Relaxed structures: MoPt2

In MoPt2, every Pt atom was replaced by Ag or W. Each began in the structure of MoPt2, and the atoms and the lattice relaxed within its symmetry.

MoW2 (Immm), unstable to distortion according to a learned potential, relaxed in r2SCAN (VASP):
{"group": "Immm", "cell": {"a": 2.656, "b": 4.614, "c": 7.954}, "sites": [["Mo", "2a", 0, 0, 0], ["W", "4i", 0, 0, 0.3321]]}

MoW2 (Immm), unstable to distortion according to a learned potential, relaxed in PBEsol (VASP):
{"group": "Immm", "cell": {"a": 2.653, "b": 4.542, "c": 7.94}, "sites": [["Mo", "2a", 0, 0, 0], ["W", "4i", 0, 0, 0.3322]]}

MoAg2 (Immm), held on the lattice of MoPt2, spin-polarized, relaxed in r2SCAN (VASP):
{"group": "Immm", "cell": {"a": 2.76, "b": 3.961, "c": 8.315}, "sites": [["Ag", "4i", 0, 0, 0.3332], ["Mo", "2a", 0, 0, 0]]}

MoAg2 (Immm), held on the lattice of MoPt2, spin-polarized, relaxed in PBEsol (VASP):
{"group": "Immm", "cell": {"a": 2.743, "b": 3.934, "c": 8.261}, "sites": [["Ag", "4i", 0, 0, 0.3335], ["Mo", "2a", 0, 0, 0]]}
